Relaxed structures: Sn3Si4Ge7

In Sn3Si4Ge7, every Sn atom was replaced by C or Pb. Each began in the structure of Sn3Si4Ge7, and the atoms and the lattice relaxed within its symmetry.

Sn3Si4Ge7 (R3m), relaxed in r2SCAN (our DFT code):
{"group": "R3m", "cell": {"a": 4.096, "c": 70.49}, "sites": [["Ge", "3a", 0, 0, 0.1113], ["Ge", "3a", 0, 0, 0.2522], ["Ge", "3a", 0, 0, 0.3932], ["Ge", "3a", 0, 0, 0.5338], ["Ge", "3a", 0, 0, 0.6746], ["Ge", "3a", 0, 0, 0.8224], ["Ge", "3a", 0, 0, 0.9633], ["Si", "3a", 0, 0, 0.1452], ["Si", "3a", 0, 0, 0.286], ["Si", "3a", 0, 0, 0.8566], ["Si", "3a", 0, 0, 0.9975], ["Sn", "3a", 0, 0, 0.4304], ["Sn", "3a", 0, 0, 0.5713], ["Sn", "3a", 0, 0, 0.7123]]}

Sn3Si4Ge7 (R3m), relaxed in PBEsol (our DFT code):
{"group": "R3m", "cell": {"a": 4.089, "c": 70.366}, "sites": [["Ge", "3a", 0, 0, 0.1114], ["Ge", "3a", 0, 0, 0.2522], ["Ge", "3a", 0, 0, 0.3932], ["Ge", "3a", 0, 0, 0.5337], ["Ge", "3a", 0, 0, 0.6745], ["Ge", "3a", 0, 0, 0.8224], ["Ge", "3a", 0, 0, 0.9632], ["Si", "3a", 0, 0, 0.1453], ["Si", "3a", 0, 0, 0.2861], ["Si", "3a", 0, 0, 0.8567], ["Si", "3a", 0, 0, 0.9975], ["Sn", "3a", 0, 0, 0.4304], ["Sn", "3a", 0, 0, 0.5713], ["Sn", "3a", 0, 0, 0.7121]]}

Sn3Si4Ge7 (R3m), relaxed in LDA (CP2K):
{"group": "R3m", "cell": {"a": 4.036, "c": 69.38}, "sites": [["Ge", "3a", 0, 0, 0.0367], ["Ge", "3a", 0, 0, 0.1777], ["Ge", "3a", 0, 0, 0.3252], ["Ge", "3a", 0, 0, 0.4661], ["Ge", "3a", 0, 0, 0.6069], ["Ge", "3a", 0, 0, 0.748], ["Ge", "3a", 0, 0, 0.889], ["Si", "3a", 0, 0, 0.0024], ["Si", "3a", 0, 0, 0.1433], ["Si", "3a", 0, 0, 0.7139], ["Si", "3a", 0, 0, 0.8549], ["Sn", "3a", 0, 0, 0.2876], ["Sn", "3a", 0, 0, 0.4286], ["Sn", "3a", 0, 0, 0.5697]]}

C3Si4Ge7 (R3m), relaxed in PBEsol (our DFT code):
{"group": "R3m", "cell": {"a": 3.625, "c": 63.241}, "sites": [["C", "3a", 0, 0, 0.2826], ["C", "3a", 0, 0, 0.4291], ["C", "3a", 0, 0, 0.5754], ["Ge", "3a", 0, 0, 0.0335], ["Ge", "3a", 0, 0, 0.1799], ["Ge", "3a", 0, 0, 0.3142], ["Ge", "3a", 0, 0, 0.4607], ["Ge", "3a", 0, 0, 0.6067], ["Ge", "3a", 0, 0, 0.7532], ["Ge", "3a", 0, 0, 0.8995], ["Si", "3a", 0, 0, 0.1425], ["Si", "3a", 0, 0, 0.7152], ["Si", "3a", 0, 0, 0.8615], ["Si", "3a", 0, 0, 0.9961]]}

C3Si4Ge7 (R3m), relaxed in LDA (CP2K):
{"group": "R3m", "cell": {"a": 3.58, "c": 62.461}, "sites": [["C", "3a", 0, 0, 0.2827], ["C", "3a", 0, 0, 0.4292], ["C", "3a", 0, 0, 0.5755], ["Ge", "3a", 0, 0, 0.0335], ["Ge", "3a", 0, 0, 0.18], ["Ge", "3a", 0, 0, 0.3143], ["Ge", "3a", 0, 0, 0.4608], ["Ge", "3a", 0, 0, 0.6067], ["Ge", "3a", 0, 0, 0.753], ["Ge", "3a", 0, 0, 0.8993], ["Si", "3a", 0, 0, 0.1424], ["Si", "3a", 0, 0, 0.7151], ["Si", "3a", 0, 0, 0.8615], ["Si", "3a", 0, 0, 0.996]]}

Pb3Si4Ge7 (R3m), relaxed in PBEsol (our DFT code):
{"group": "R3m", "cell": {"a": 4.122, "c": 72.274}, "sites": [["Ge", "3a", 0, 0, 0.1132], ["Ge", "3a", 0, 0, 0.2533], ["Ge", "3a", 0, 0, 0.3935], ["Ge", "3a", 0, 0, 0.533], ["Ge", "3a", 0, 0, 0.673], ["Ge", "3a", 0, 0, 0.823], ["Ge", "3a", 0, 0, 0.963], ["Pb", "3a", 0, 0, 0.4307], ["Pb", "3a", 0, 0, 0.5708], ["Pb", "3a", 0, 0, 0.7109], ["Si", "3a", 0, 0, 0.1463], ["Si", "3a", 0, 0, 0.2862], ["Si", "3a", 0, 0, 0.8565], ["Si", "3a", 0, 0, 0.9964]]}

Pb3Si4Ge7 (R3m), relaxed in LDA (CP2K):
{"group": "R3m", "cell": {"a": 4.07, "c": 70.399}, "sites": [["Ge", "3a", 0, 0, 0.0369], ["Ge", "3a", 0, 0, 0.1773], ["Ge", "3a", 0, 0, 0.3262], ["Ge", "3a", 0, 0, 0.4666], ["Ge", "3a", 0, 0, 0.6067], ["Ge", "3a", 0, 0, 0.7474], ["Ge", "3a", 0, 0, 0.8878], ["Pb", "3a", 0, 0, 0.2883], ["Pb", "3a", 0, 0, 0.4288], ["Pb", "3a", 0, 0, 0.5694], ["Si", "3a", 0, 0, 0.003], ["Si", "3a", 0, 0, 0.1434], ["Si", "3a", 0, 0, 0.7139], ["Si", "3a", 0, 0, 0.8542]]}

Pb3Si4Ge7 (R3m), held on the lattice of Sn3Si4Ge7, relaxed in r2SCAN (our DFT code):
{"group": "R3m", "cell": {"a": 4.096, "c": 70.489}, "sites": [["Ge", "3a", 0, 0, 0.0371], ["Ge", "3a", 0, 0, 0.1771], ["Ge", "3a", 0, 0, 0.3269], ["Ge", "3a", 0, 0, 0.4669], ["Ge", "3a", 0, 0, 0.6067], ["Ge", "3a", 0, 0, 0.747], ["Ge", "3a", 0, 0, 0.8871], ["Pb", "3a", 0, 0, 0.2888], ["Pb", "3a", 0, 0, 0.429], ["Pb", "3a", 0, 0, 0.5692], ["Si", "3a", 0, 0, 0.0033], ["Si", "3a", 0, 0, 0.1433], ["Si", "3a", 0, 0, 0.7137], ["Si", "3a", 0, 0, 0.8537]]}

Pb3Si4Ge7 (R3m), held on the lattice of Sn3Si4Ge7, relaxed in PBEsol (our DFT code):
{"group": "R3m", "cell": {"a": 4.089, "c": 70.367}, "sites": [["Ge", "3a", 0, 0, 0.0371], ["Ge", "3a", 0, 0, 0.1771], ["Ge", "3a", 0, 0, 0.3272], ["Ge", "3a", 0, 0, 0.4672], ["Ge", "3a", 0, 0, 0.6066], ["Ge", "3a", 0, 0, 0.7469], ["Ge", "3a", 0, 0, 0.8869], ["Pb", "3a", 0, 0, 0.2891], ["Pb", "3a", 0, 0, 0.4292], ["Pb", "3a", 0, 0, 0.5692], ["Si", "3a", 0, 0, 0.0033], ["Si", "3a", 0, 0, 0.1433], ["Si", "3a", 0, 0, 0.7135], ["Si", "3a", 0, 0, 0.8534]]}

Pb3Si4Ge7 (R3m), held on the lattice of Sn3Si4Ge7, relaxed in LDA (CP2K):
{"group": "R3m", "cell": {"a": 4.036, "c": 69.377}, "sites": [["Ge", "3a", 0, 0, 0.037], ["Ge", "3a", 0, 0, 0.1773], ["Ge", "3a", 0, 0, 0.3263], ["Ge", "3a", 0, 0, 0.4667], ["Ge", "3a", 0, 0, 0.6068], ["Ge", "3a", 0, 0, 0.7474], ["Ge", "3a", 0, 0, 0.8878], ["Pb", "3a", 0, 0, 0.2884], ["Pb", "3a", 0, 0, 0.4289], ["Pb", "3a", 0, 0, 0.5694], ["Si", "3a", 0, 0, 0.0029], ["Si", "3a", 0, 0, 0.1433], ["Si", "3a", 0, 0, 0.7137], ["Si", "3a", 0, 0, 0.8541]]}
